Relaxed structures: Mn3Ir

Biaxial strain was applied to Mn3Ir in the (001) plane. Positive strain is tensile. The atoms and the rest of the lattice relaxed, so that the only stress is the imposed one.

Mn3Ir (I4/mmm), -1.2% biaxial strain in the (001) plane, spin-polarized, relaxed in PBEsol (VASP):
{"group": "I4/mmm", "cell": {"a": 3.529, "c": 14.467}, "sites": [["Ir", "4e", 0, 0, 0.3745], ["Mn", "4c", 0, 0.5, 0], ["Mn", "4d", 0, 0.5, 0.25], ["Mn", "4e", 0, 0, 0.123]]}

Mn3Ir (I4/mmm), +1.2% biaxial strain in the (001) plane, spin-polarized, relaxed in PBEsol (VASP):
{"group": "I4/mmm", "cell": {"a": 3.615, "c": 14.13}, "sites": [["Ir", "4e", 0, 0, 0.3744], ["Mn", "4c", 0, 0.5, 0], ["Mn", "4d", 0, 0.5, 0.25], ["Mn", "4e", 0, 0, 0.1224]]}

Mn3Ir (I4/mmm), +2.4% biaxial strain in the (001) plane, spin-polarized, relaxed in PBEsol (VASP):
{"group": "I4/mmm", "cell": {"a": 3.658, "c": 13.974}, "sites": [["Ir", "4e", 0, 0, 0.3743], ["Mn", "4c", 0, 0.5, 0], ["Mn", "4d", 0, 0.5, 0.25], ["Mn", "4e", 0, 0, 0.1219]]}

Mn3Ir (I4/mmm), +2.4% biaxial strain in the (001) plane, other dimensions held, spin-polarized, relaxed in PBEsol (VASP):
{"group": "I4/mmm", "cell": {"a": 3.658, "c": 14.295}, "sites": [["Ir", "4e", 0, 0, 0.3746], ["Mn", "4c", 0, 0.5, 0], ["Mn", "4d", 0, 0.5, 0.25], ["Mn", "4e", 0, 0, 0.1202]]}
